Relaxed structures: Pt3In

In Pt3In, a fraction x of the In atoms was replaced by Cd. Every composition used one cell of 12 atoms with 3 of these sites, and the atoms and the lattice relaxed.

Pt3In (R-3m), relaxed in r2SCAN (our DFT code):
{"group": "R-3m", "cell": {"a": 5.679, "c": 6.95}, "sites": [["In", "3a", 0, 0, 0], ["Pt", "9e", 0, 0.5, 0]]}

Pt3In (R-3m), relaxed in PBEsol (our DFT code):
{"group": "R-3m", "cell": {"a": 5.649, "c": 6.913}, "sites": [["In", "3a", 0, 0, 0], ["Pt", "9e", 0, 0.5, 0]]}

Pt3In (R-3m), relaxed in LDA (VASP):
{"group": "R-3m", "cell": {"a": 5.62, "c": 6.879}, "sites": [["In", "3a", 0, 0, 0], ["Pt", "9e", 0, 0.5, 0]]}

Pt3In (R-3m), relaxed in MS-PBEl (VASP):
{"group": "R-3m", "cell": {"a": 5.642, "c": 6.912}, "sites": [["In", "3a", 0, 0, 0], ["Pt", "9e", 0, 0.5, 0]]}

Pt3In (R-3m), relaxed in HSEsol+SOC (our DFT code):
{"group": "R-3m", "cell": {"a": 5.618, "c": 6.876}, "sites": [["In", "3a", 0, 0, 0], ["Pt", "9e", 0, 0.5, 0]]}

Pt3In (R-3m), relaxed in HSE06 (our DFT code):
{"group": "R-3m", "cell": {"a": 5.666, "c": 6.936}, "sites": [["In", "3a", 0, 0, 0], ["Pt", "9e", 0, 0.5, 0]]}

Pt9CdIn2 (P-3m1), relaxed in PBEsol (our DFT code):
{"group": "P-3m1", "cell": {"a": 5.642, "c": 6.902}, "sites": [["Cd", "1a", 0, 0, 0], ["In", "2d", "1/3", "2/3", 0.6687], ["Pt", "3e", 0, 0.5, 0], ["Pt", "6i", 0.167, 0.334, 0.3344]]}

Pt9CdIn2 (P-3m1), relaxed in LDA (VASP):
{"group": "P-3m1", "cell": {"a": 5.615, "c": 6.868}, "sites": [["Cd", "1a", 0, 0, 0], ["In", "2d", "1/3", "2/3", 0.6688], ["Pt", "3e", 0, 0.5, 0], ["Pt", "6i", 0.1671, 0.3341, 0.3345]]}

Pt9CdIn2 (P-3m1), relaxed in MS-PBEl (VASP):
{"group": "P-3m1", "cell": {"a": 5.639, "c": 6.903}, "sites": [["Cd", "1a", 0, 0, 0], ["In", "2d", "1/3", "2/3", 0.6687], ["Pt", "3e", 0, 0.5, 0], ["Pt", "6i", 0.1671, 0.3342, 0.3347]]}

Pt9CdIn2 (P-3m1), relaxed in HSEsol+SOC (our DFT code):
{"group": "P-3m1", "cell": {"a": 5.612, "c": 6.871}, "sites": [["Cd", "1a", 0, 0, 0], ["In", "2d", "1/3", "2/3", 0.6693], ["Pt", "3e", 0, 0.5, 0], ["Pt", "6i", 0.1672, 0.3343, 0.3347]]}

Pt9CdIn2 (P-3m1), relaxed in HSE06 (our DFT code):
{"group": "P-3m1", "cell": {"a": 5.666, "c": 6.921}, "sites": [["Cd", "1a", 0, 0, 0], ["In", "2d", "1/3", "2/3", 0.6701], ["Pt", "3e", 0, 0.5, 0], ["Pt", "6i", 0.1673, 0.3346, 0.3351]]}

Pt9Cd2In (P-3m1), relaxed in PBEsol (our DFT code):
{"group": "P-3m1", "cell": {"a": 5.634, "c": 6.897}, "sites": [["Cd", "2d", "1/3", "2/3", 0.665], ["In", "1a", 0, 0, 0], ["Pt", "3e", 0, 0.5, 0], ["Pt", "6i", 0.1663, 0.3326, 0.3326]]}

Pt9Cd2In (P-3m1), relaxed in MS-PBEl (VASP):
{"group": "P-3m1", "cell": {"a": 5.635, "c": 6.898}, "sites": [["Cd", "2d", "1/3", "2/3", 0.6646], ["In", "1a", 0, 0, 0], ["Pt", "3e", 0, 0.5, 0], ["Pt", "6i", 0.1661, 0.3322, 0.332]]}

Pt9Cd2In (P-3m1), relaxed in HSEsol+SOC (our DFT code):
{"group": "P-3m1", "cell": {"a": 5.605, "c": 6.868}, "sites": [["Cd", "2d", "1/3", "2/3", 0.6645], ["In", "1a", 0, 0, 0], ["Pt", "3e", 0, 0.5, 0], ["Pt", "6i", 0.1662, 0.3323, 0.3322]]}

Pt9Cd2In (P-3m1), relaxed in HSE06 (our DFT code):
{"group": "P-3m1", "cell": {"a": 5.658, "c": 6.924}, "sites": [["Cd", "2d", "1/3", "2/3", 0.6642], ["In", "1a", 0, 0, 0], ["Pt", "3e", 0, 0.5, 0], ["Pt", "6i", 0.166, 0.332, 0.332]]}

Pt3Cd (R-3m), relaxed in r2SCAN (our DFT code):
{"group": "R-3m", "cell": {"a": 5.667, "c": 6.924}, "sites": [["Cd", "3a", 0, 0, 0], ["Pt", "9e", 0, 0.5, 0]]}

Pt3Cd (R-3m), relaxed in PBEsol (our DFT code):
{"group": "R-3m", "cell": {"a": 5.629, "c": 6.879}, "sites": [["Cd", "3a", 0, 0, 0], ["Pt", "9e", 0, 0.5, 0]]}

Pt3Cd (R-3m), relaxed in LDA (VASP):
{"group": "R-3m", "cell": {"a": 5.604, "c": 6.848}, "sites": [["Cd", "3a", 0, 0, 0], ["Pt", "9e", 0, 0.5, 0]]}

Pt3Cd (R-3m), relaxed in MS-PBEl (VASP):
{"group": "R-3m", "cell": {"a": 5.633, "c": 6.886}, "sites": [["Cd", "3a", 0, 0, 0], ["Pt", "9e", 0, 0.5, 0]]}

Pt3Cd (R-3m), relaxed in HSEsol+SOC (our DFT code):
{"group": "R-3m", "cell": {"a": 5.604, "c": 6.851}, "sites": [["Cd", "3a", 0, 0, 0], ["Pt", "9e", 0, 0.5, 0]]}
